Relaxed structures: CaMgHg2Zn3S7

Hydrostatic pressure was applied to CaMgHg2Zn3S7. The atoms and the lattice relaxed at each pressure.

CaMgHg2Zn3S7 (Cm), at 0.5 GPa, relaxed in HSE06 (VASP):
{"group": "Cm", "cell": {"a": 29.204, "b": 4.016, "c": 5.631, "beta": 101.01}, "sites": [["Ca", "2a", 0.4997, 0.5, 0.0022], ["Hg", "2a", 0.0786, 0.5, 0.5872], ["Hg", "2a", 0.3523, 0.5, 0.8548], ["Mg", "2a", 0.2823, 0, 0.284], ["S", "2a", 0.0823, 0, 0.3116], ["S", "2a", 0.1501, 0.5, 0.9255], ["S", "2a", 0.2146, 0, 0.487], ["S", "2a", 0.2786, 0.5, 0.0343], ["S", "2a", 0.3553, 0, 0.5802], ["S", "2a", 0.4223, 0.5, 0.1973], ["S", "2a", 0.4962, 0, 0.6905], ["Zn", "2a", 0.1509, 0, 0.1595], ["Zn", "2a", 0.2132, 0.5, 0.7175], ["Zn", "2a", 0.4237, 0, 0.4186]]}

CaMgHg2Zn3S7 (Cm), at 0.5 GPa, relaxed in PBEsol (VASP):
{"group": "Cm", "cell": {"a": 28.994, "b": 3.972, "c": 5.578, "beta": 100.93}, "sites": [["Ca", "2a", 0.0001, 0, 0.0046], ["Hg", "2a", 0.0784, 0.5, 0.5897], ["Hg", "2a", 0.3522, 0.5, 0.8552], ["Mg", "2a", 0.2823, 0, 0.2843], ["S", "2a", 0.0828, 0, 0.3105], ["S", "2a", 0.1503, 0.5, 0.9275], ["S", "2a", 0.2141, 0, 0.4883], ["S", "2a", 0.2779, 0.5, 0.0295], ["S", "2a", 0.356, 0, 0.5788], ["S", "2a", 0.4224, 0.5, 0.1977], ["S", "2a", 0.4959, 0, 0.6899], ["Zn", "2a", 0.1513, 0, 0.1599], ["Zn", "2a", 0.2125, 0.5, 0.716], ["Zn", "2a", 0.424, 0, 0.418]]}

CaMgHg2Zn3S7 (Cm), at 0.5 GPa, relaxed in r2SCAN (VASP):
{"group": "Cm", "cell": {"a": 29.203, "b": 3.996, "c": 5.61, "beta": 100.9}, "sites": [["Ca", "2a", 0.5, 0.5, 0.0038], ["Hg", "2a", 0.0789, 0.5, 0.5918], ["Hg", "2a", 0.3521, 0.5, 0.8554], ["Mg", "2a", 0.2821, 0, 0.2835], ["S", "2a", 0.0829, 0, 0.3092], ["S", "2a", 0.1507, 0.5, 0.9285], ["S", "2a", 0.2145, 0, 0.4883], ["S", "2a", 0.2778, 0.5, 0.0323], ["S", "2a", 0.3553, 0, 0.5758], ["S", "2a", 0.4223, 0.5, 0.1975], ["S", "2a", 0.4956, 0, 0.6875], ["Zn", "2a", 0.1514, 0, 0.1615], ["Zn", "2a", 0.2129, 0.5, 0.7171], ["Zn", "2a", 0.4234, 0, 0.4177]]}

CaMgHg2Zn3S7 (Cm), at 1 GPa, relaxed in HSE06 (VASP):
{"group": "Cm", "cell": {"a": 29.151, "b": 4.005, "c": 5.612, "beta": 100.99}, "sites": [["Ca", "2a", 0.4998, 0.5, 0.003], ["Hg", "2a", 0.0785, 0.5, 0.5877], ["Hg", "2a", 0.3522, 0.5, 0.8549], ["Mg", "2a", 0.2823, 0, 0.2841], ["S", "2a", 0.0824, 0, 0.3114], ["S", "2a", 0.1501, 0.5, 0.9255], ["S", "2a", 0.2147, 0, 0.487], ["S", "2a", 0.2785, 0.5, 0.0343], ["S", "2a", 0.3553, 0, 0.5799], ["S", "2a", 0.4223, 0.5, 0.197], ["S", "2a", 0.4962, 0, 0.6904], ["Zn", "2a", 0.151, 0, 0.1592], ["Zn", "2a", 0.2132, 0.5, 0.7171], ["Zn", "2a", 0.4237, 0, 0.4185]]}

CaMgHg2Zn3S7 (Cm), at 1 GPa, relaxed in PBEsol (VASP):
{"group": "Cm", "cell": {"a": 28.947, "b": 3.961, "c": 5.559, "beta": 100.9}, "sites": [["Ca", "2a", 0.0001, 0, 0.0056], ["Hg", "2a", 0.0783, 0.5, 0.5903], ["Hg", "2a", 0.352, 0.5, 0.8553], ["Mg", "2a", 0.2824, 0, 0.2846], ["S", "2a", 0.0829, 0, 0.3104], ["S", "2a", 0.1503, 0.5, 0.9274], ["S", "2a", 0.2142, 0, 0.4883], ["S", "2a", 0.2778, 0.5, 0.0296], ["S", "2a", 0.3561, 0, 0.5784], ["S", "2a", 0.4223, 0.5, 0.1972], ["S", "2a", 0.4958, 0, 0.6899], ["Zn", "2a", 0.1514, 0, 0.1597], ["Zn", "2a", 0.2124, 0.5, 0.7155], ["Zn", "2a", 0.424, 0, 0.4178]]}

CaMgHg2Zn3S7 (Cm), at 1 GPa, relaxed in r2SCAN (VASP):
{"group": "Cm", "cell": {"a": 29.157, "b": 3.985, "c": 5.589, "beta": 100.87}, "sites": [["Ca", "2a", 0.0001, 0, 0.0053], ["Hg", "2a", 0.0787, 0.5, 0.5924], ["Hg", "2a", 0.352, 0.5, 0.8559], ["Mg", "2a", 0.2821, 0, 0.2837], ["S", "2a", 0.0831, 0, 0.3091], ["S", "2a", 0.1508, 0.5, 0.9281], ["S", "2a", 0.2146, 0, 0.488], ["S", "2a", 0.2777, 0.5, 0.0322], ["S", "2a", 0.3553, 0, 0.5758], ["S", "2a", 0.4223, 0.5, 0.1973], ["S", "2a", 0.4955, 0, 0.6878], ["Zn", "2a", 0.1516, 0, 0.1608], ["Zn", "2a", 0.2128, 0.5, 0.716], ["Zn", "2a", 0.4234, 0, 0.4177]]}

CaMgHg2Zn3S7 (Cm), at 1.5 GPa, relaxed in HSE06 (VASP):
{"group": "Cm", "cell": {"a": 29.102, "b": 3.994, "c": 5.593, "beta": 100.97}, "sites": [["Ca", "2a", 0.4999, 0.5, 0.0039], ["Hg", "2a", 0.0785, 0.5, 0.5882], ["Hg", "2a", 0.352, 0.5, 0.855], ["Mg", "2a", 0.2824, 0, 0.2843], ["S", "2a", 0.0825, 0, 0.3112], ["S", "2a", 0.1501, 0.5, 0.9254], ["S", "2a", 0.2147, 0, 0.487], ["S", "2a", 0.2784, 0.5, 0.0343], ["S", "2a", 0.3553, 0, 0.5796], ["S", "2a", 0.4223, 0.5, 0.1966], ["S", "2a", 0.4962, 0, 0.6904], ["Zn", "2a", 0.1511, 0, 0.159], ["Zn", "2a", 0.2131, 0.5, 0.7167], ["Zn", "2a", 0.4237, 0, 0.4185]]}

CaMgHg2Zn3S7 (Cm), at 1.5 GPa, relaxed in PBEsol (VASP):
{"group": "Cm", "cell": {"a": 28.903, "b": 3.951, "c": 5.54, "beta": 100.87}, "sites": [["Ca", "2a", 0.0002, 0, 0.0065], ["Hg", "2a", 0.0782, 0.5, 0.5909], ["Hg", "2a", 0.3519, 0.5, 0.8554], ["Mg", "2a", 0.2824, 0, 0.2849], ["S", "2a", 0.083, 0, 0.3102], ["S", "2a", 0.1503, 0.5, 0.9273], ["S", "2a", 0.2142, 0, 0.4882], ["S", "2a", 0.2777, 0.5, 0.0296], ["S", "2a", 0.3561, 0, 0.5781], ["S", "2a", 0.4223, 0.5, 0.1966], ["S", "2a", 0.4958, 0, 0.6899], ["Zn", "2a", 0.1514, 0, 0.1595], ["Zn", "2a", 0.2124, 0.5, 0.7151], ["Zn", "2a", 0.4241, 0, 0.4177]]}

CaMgHg2Zn3S7 (Cm), at 1.5 GPa, relaxed in r2SCAN (VASP):
{"group": "Cm", "cell": {"a": 29.114, "b": 3.975, "c": 5.568, "beta": 100.84}, "sites": [["Ca", "2a", 0.0002, 0, 0.0064], ["Hg", "2a", 0.0786, 0.5, 0.5932], ["Hg", "2a", 0.3518, 0.5, 0.8559], ["Mg", "2a", 0.2822, 0, 0.284], ["S", "2a", 0.0832, 0, 0.3092], ["S", "2a", 0.1508, 0.5, 0.9279], ["S", "2a", 0.2146, 0, 0.488], ["S", "2a", 0.2776, 0.5, 0.0322], ["S", "2a", 0.3554, 0, 0.5755], ["S", "2a", 0.4222, 0.5, 0.1966], ["S", "2a", 0.4955, 0, 0.6878], ["Zn", "2a", 0.1517, 0, 0.1605], ["Zn", "2a", 0.2127, 0.5, 0.7155], ["Zn", "2a", 0.4234, 0, 0.4173]]}

CaMgHg2Zn3S7 (Cm), at 2 GPa, relaxed in HSE06 (VASP):
{"group": "Cm", "cell": {"a": 29.055, "b": 3.984, "c": 5.574, "beta": 100.95}, "sites": [["Ca", "2a", 0.4999, 0.5, 0.0048], ["Hg", "2a", 0.0784, 0.5, 0.5888], ["Hg", "2a", 0.3519, 0.5, 0.855], ["Mg", "2a", 0.2824, 0, 0.2845], ["S", "2a", 0.0825, 0, 0.311], ["S", "2a", 0.1501, 0.5, 0.9253], ["S", "2a", 0.2148, 0, 0.487], ["S", "2a", 0.2783, 0.5, 0.0343], ["S", "2a", 0.3553, 0, 0.5792], ["S", "2a", 0.4223, 0.5, 0.1962], ["S", "2a", 0.4961, 0, 0.6903], ["Zn", "2a", 0.1512, 0, 0.1589], ["Zn", "2a", 0.2131, 0.5, 0.7163], ["Zn", "2a", 0.4237, 0, 0.4184]]}

CaMgHg2Zn3S7 (Cm), at 2 GPa, relaxed in PBEsol (VASP):
{"group": "Cm", "cell": {"a": 28.865, "b": 3.941, "c": 5.52, "beta": 100.84}, "sites": [["Ca", "2a", 0.0003, 0, 0.0075], ["Hg", "2a", 0.0782, 0.5, 0.5916], ["Hg", "2a", 0.3517, 0.5, 0.8554], ["Mg", "2a", 0.2825, 0, 0.2852], ["S", "2a", 0.0831, 0, 0.3101], ["S", "2a", 0.1503, 0.5, 0.9272], ["S", "2a", 0.2143, 0, 0.4882], ["S", "2a", 0.2776, 0.5, 0.0297], ["S", "2a", 0.3561, 0, 0.5777], ["S", "2a", 0.4223, 0.5, 0.1959], ["S", "2a", 0.4958, 0, 0.6898], ["Zn", "2a", 0.1515, 0, 0.1594], ["Zn", "2a", 0.2123, 0.5, 0.7148], ["Zn", "2a", 0.4241, 0, 0.4173]]}

CaMgHg2Zn3S7 (Cm), at 2 GPa, relaxed in r2SCAN (VASP):
{"group": "Cm", "cell": {"a": 29.074, "b": 3.964, "c": 5.549, "beta": 100.81}, "sites": [["Ca", "2a", 0.0004, 0, 0.0072], ["Hg", "2a", 0.0785, 0.5, 0.5942], ["Hg", "2a", 0.3516, 0.5, 0.8557], ["Mg", "2a", 0.2822, 0, 0.2844], ["S", "2a", 0.0833, 0, 0.3093], ["S", "2a", 0.1508, 0.5, 0.9281], ["S", "2a", 0.2147, 0, 0.4881], ["S", "2a", 0.2775, 0.5, 0.0323], ["S", "2a", 0.3554, 0, 0.5749], ["S", "2a", 0.4222, 0.5, 0.1956], ["S", "2a", 0.4954, 0, 0.6875], ["Zn", "2a", 0.1518, 0, 0.1607], ["Zn", "2a", 0.2127, 0.5, 0.7154], ["Zn", "2a", 0.4235, 0, 0.4166]]}
